Relaxed structures: ZrNiCuAl

Biaxial strain was applied to ZrNiCuAl in the (001) plane. Positive strain is tensile. The atoms and the rest of the lattice relaxed, so that the only stress is the imposed one.

ZrNiCuAl (F-43m), relaxed in rev-vdW-DF2 (VASP):
{"group": "F-43m", "cell": {"a": 6.152}, "sites": [["Al", "4b", 0, 0, 0.5], ["Cu", "4c", 0.25, 0.25, 0.25], ["Ni", "4d", 0.25, 0.25, 0.75], ["Zr", "4a", 0, 0, 0]]}

ZrNiCuAl (F-43m), relaxed in TPSS (VASP):
{"group": "F-43m", "cell": {"a": 6.135}, "sites": [["Al", "4b", 0, 0, 0.5], ["Cu", "4c", 0.25, 0.25, 0.25], ["Ni", "4d", 0.25, 0.25, 0.75], ["Zr", "4a", 0, 0, 0]]}

ZrNiCuAl (F-43m), relaxed in MS-PBEl (VASP):
{"group": "F-43m", "cell": {"a": 6.146}, "sites": [["Al", "4b", 0, 0, 0.5], ["Cu", "4d", 0.25, 0.25, 0.75], ["Ni", "4c", 0.25, 0.25, 0.25], ["Zr", "4a", 0, 0, 0]]}

ZrNiCuAl (F-43m), -0.75% biaxial strain in the (001) plane, relaxed in r2SCAN (our DFT code):
{"group": "I-4m2", "cell": {"a": 4.308, "c": 6.198}, "sites": [["Al", "2b", 0, 0, 0.5], ["Cu", "2c", 0, 0.5, 0.25], ["Ni", "2d", 0, 0.5, 0.75], ["Zr", "2a", 0, 0, 0]]}

ZrNiCuAl (F-43m), -0.75% biaxial strain in the (001) plane, relaxed in PBEsol (our DFT code):
{"group": "I-4m2", "cell": {"a": 4.288, "c": 6.171}, "sites": [["Al", "2b", 0, 0, 0.5], ["Cu", "2c", 0, 0.5, 0.25], ["Ni", "2d", 0, 0.5, 0.75], ["Zr", "2a", 0, 0, 0]]}

ZrNiCuAl (F-43m), -0.75% biaxial strain in the (001) plane, relaxed in rev-vdW-DF2 (VASP):
{"group": "I-4m2", "cell": {"a": 4.317, "c": 6.213}, "sites": [["Al", "2b", 0, 0, 0.5], ["Cu", "2c", 0, 0.5, 0.25], ["Ni", "2d", 0, 0.5, 0.75], ["Zr", "2a", 0, 0, 0]]}

ZrNiCuAl (F-43m), -0.75% biaxial strain in the (001) plane, relaxed in TPSS (VASP):
{"group": "I-4m2", "cell": {"a": 4.306, "c": 6.195}, "sites": [["Al", "2b", 0, 0, 0.5], ["Cu", "2c", 0, 0.5, 0.25], ["Ni", "2d", 0, 0.5, 0.75], ["Zr", "2a", 0, 0, 0]]}

ZrNiCuAl (F-43m), -0.75% biaxial strain in the (001) plane, relaxed in MS-PBEl (VASP):
{"group": "I-4m2", "cell": {"a": 4.313, "c": 6.204}, "sites": [["Al", "2b", 0, 0, 0.5], ["Cu", "2c", 0, 0.5, 0.25], ["Ni", "2d", 0, 0.5, 0.75], ["Zr", "2a", 0, 0, 0]]}

ZrNiCuAl (F-43m), -0.75% biaxial strain in the (001) plane, relaxed in HSE06 (our DFT code):
{"group": "I-4m2", "cell": {"a": 4.315, "c": 6.203}, "sites": [["Al", "2b", 0, 0, 0.5], ["Cu", "2c", 0, 0.5, 0.25], ["Ni", "2d", 0, 0.5, 0.75], ["Zr", "2a", 0, 0, 0]]}

ZrNiCuAl (F-43m), +0.75% biaxial strain in the (001) plane, relaxed in r2SCAN (our DFT code):
{"group": "I-4m2", "cell": {"a": 4.374, "c": 6.084}, "sites": [["Al", "2b", 0, 0, 0.5], ["Cu", "2c", 0, 0.5, 0.25], ["Ni", "2d", 0, 0.5, 0.75], ["Zr", "2a", 0, 0, 0]]}

ZrNiCuAl (F-43m), +0.75% biaxial strain in the (001) plane, relaxed in PBEsol (our DFT code):
{"group": "I-4m2", "cell": {"a": 4.353, "c": 6.052}, "sites": [["Al", "2b", 0, 0, 0.5], ["Cu", "2c", 0, 0.5, 0.25], ["Ni", "2d", 0, 0.5, 0.75], ["Zr", "2a", 0, 0, 0]]}

ZrNiCuAl (F-43m), +0.75% biaxial strain in the (001) plane, relaxed in rev-vdW-DF2 (VASP):
{"group": "I-4m2", "cell": {"a": 4.383, "c": 6.094}, "sites": [["Al", "2b", 0, 0, 0.5], ["Cu", "2d", 0, 0.5, 0.75], ["Ni", "2c", 0, 0.5, 0.25], ["Zr", "2a", 0, 0, 0]]}

ZrNiCuAl (F-43m), +0.75% biaxial strain in the (001) plane, relaxed in TPSS (VASP):
{"group": "I-4m2", "cell": {"a": 4.371, "c": 6.078}, "sites": [["Al", "2b", 0, 0, 0.5], ["Cu", "2c", 0, 0.5, 0.25], ["Ni", "2d", 0, 0.5, 0.75], ["Zr", "2a", 0, 0, 0]]}

ZrNiCuAl (F-43m), +0.75% biaxial strain in the (001) plane, relaxed in MS-PBEl (VASP):
{"group": "I-4m2", "cell": {"a": 4.378, "c": 6.09}, "sites": [["Al", "2b", 0, 0, 0.5], ["Cu", "2c", 0, 0.5, 0.25], ["Ni", "2d", 0, 0.5, 0.75], ["Zr", "2a", 0, 0, 0]]}

ZrNiCuAl (F-43m), +0.75% biaxial strain in the (001) plane, relaxed in HSE06 (our DFT code):
{"group": "I-4m2", "cell": {"a": 4.381, "c": 6.099}, "sites": [["Al", "2b", 0, 0, 0.5], ["Cu", "2c", 0, 0.5, 0.25], ["Ni", "2d", 0, 0.5, 0.75], ["Zr", "2a", 0, 0, 0]]}

ZrNiCuAl (F-43m), +1.5% biaxial strain in the (001) plane, relaxed in r2SCAN (our DFT code):
{"group": "I-4m2", "cell": {"a": 4.406, "c": 6.033}, "sites": [["Al", "2b", 0, 0, 0.5], ["Cu", "2c", 0, 0.5, 0.25], ["Ni", "2d", 0, 0.5, 0.75], ["Zr", "2a", 0, 0, 0]]}

ZrNiCuAl (F-43m), +1.5% biaxial strain in the (001) plane, relaxed in PBEsol (our DFT code):
{"group": "I-4m2", "cell": {"a": 4.385, "c": 6.0}, "sites": [["Al", "2b", 0, 0, 0.5], ["Cu", "2d", 0, 0.5, 0.75], ["Ni", "2c", 0, 0.5, 0.25], ["Zr", "2a", 0, 0, 0]]}

ZrNiCuAl (F-43m), +1.5% biaxial strain in the (001) plane, relaxed in rev-vdW-DF2 (VASP):
{"group": "I-4m2", "cell": {"a": 4.415, "c": 6.04}, "sites": [["Al", "2b", 0, 0, 0.5], ["Cu", "2d", 0, 0.5, 0.75], ["Ni", "2c", 0, 0.5, 0.25], ["Zr", "2a", 0, 0, 0]]}

ZrNiCuAl (F-43m), +1.5% biaxial strain in the (001) plane, relaxed in TPSS (VASP):
{"group": "I-4m2", "cell": {"a": 4.404, "c": 6.027}, "sites": [["Al", "2b", 0, 0, 0.5], ["Cu", "2c", 0, 0.5, 0.25], ["Ni", "2d", 0, 0.5, 0.75], ["Zr", "2a", 0, 0, 0]]}

ZrNiCuAl (F-43m), +1.5% biaxial strain in the (001) plane, relaxed in MS-PBEl (VASP):
{"group": "I-4m2", "cell": {"a": 4.411, "c": 6.042}, "sites": [["Al", "2b", 0, 0, 0.5], ["Cu", "2c", 0, 0.5, 0.25], ["Ni", "2d", 0, 0.5, 0.75], ["Zr", "2a", 0, 0, 0]]}

ZrNiCuAl (F-43m), +1.5% biaxial strain in the (001) plane, relaxed in HSE06 (our DFT code):
{"group": "I-4m2", "cell": {"a": 4.413, "c": 6.051}, "sites": [["Al", "2b", 0, 0, 0.5], ["Cu", "2c", 0, 0.5, 0.25], ["Ni", "2d", 0, 0.5, 0.75], ["Zr", "2a", 0, 0, 0]]}

ZrNiCuAl (F-43m), +1.5% biaxial strain in the (001) plane, other dimensions held, relaxed in r2SCAN (our DFT code):
{"group": "I-4m2", "cell": {"a": 4.406, "c": 6.139}, "sites": [["Al", "2b", 0, 0, 0.5], ["Cu", "2c", 0, 0.5, 0.25], ["Ni", "2d", 0, 0.5, 0.75], ["Zr", "2a", 0, 0, 0]]}

ZrNiCuAl (F-43m), +1.5% biaxial strain in the (001) plane, other dimensions held, relaxed in PBEsol (our DFT code):
{"group": "I-4m2", "cell": {"a": 4.385, "c": 6.11}, "sites": [["Al", "2b", 0, 0, 0.5], ["Cu", "2d", 0, 0.5, 0.75], ["Ni", "2c", 0, 0.5, 0.25], ["Zr", "2a", 0, 0, 0]]}

ZrNiCuAl (F-43m), +1.5% biaxial strain in the (001) plane, other dimensions held, relaxed in rev-vdW-DF2 (VASP):
{"group": "I-4m2", "cell": {"a": 4.415, "c": 6.152}, "sites": [["Al", "2b", 0, 0, 0.5], ["Cu", "2d", 0, 0.5, 0.75], ["Ni", "2c", 0, 0.5, 0.25], ["Zr", "2a", 0, 0, 0]]}

ZrNiCuAl (F-43m), +1.5% biaxial strain in the (001) plane, other dimensions held, relaxed in TPSS (VASP):
{"group": "I-4m2", "cell": {"a": 4.404, "c": 6.136}, "sites": [["Al", "2b", 0, 0, 0.5], ["Cu", "2c", 0, 0.5, 0.25], ["Ni", "2d", 0, 0.5, 0.75], ["Zr", "2a", 0, 0, 0]]}

ZrNiCuAl (F-43m), +1.5% biaxial strain in the (001) plane, other dimensions held, relaxed in MS-PBEl (VASP):
{"group": "I-4m2", "cell": {"a": 4.411, "c": 6.146}, "sites": [["Al", "2b", 0, 0, 0.5], ["Cu", "2c", 0, 0.5, 0.25], ["Ni", "2d", 0, 0.5, 0.75], ["Zr", "2a", 0, 0, 0]]}

ZrNiCuAl (F-43m), +1.5% biaxial strain in the (001) plane, other dimensions held, relaxed in HSE06 (our DFT code):
{"group": "I-4m2", "cell": {"a": 4.413, "c": 6.149}, "sites": [["Al", "2b", 0, 0, 0.5], ["Cu", "2c", 0, 0.5, 0.25], ["Ni", "2d", 0, 0.5, 0.75], ["Zr", "2a", 0, 0, 0]]}
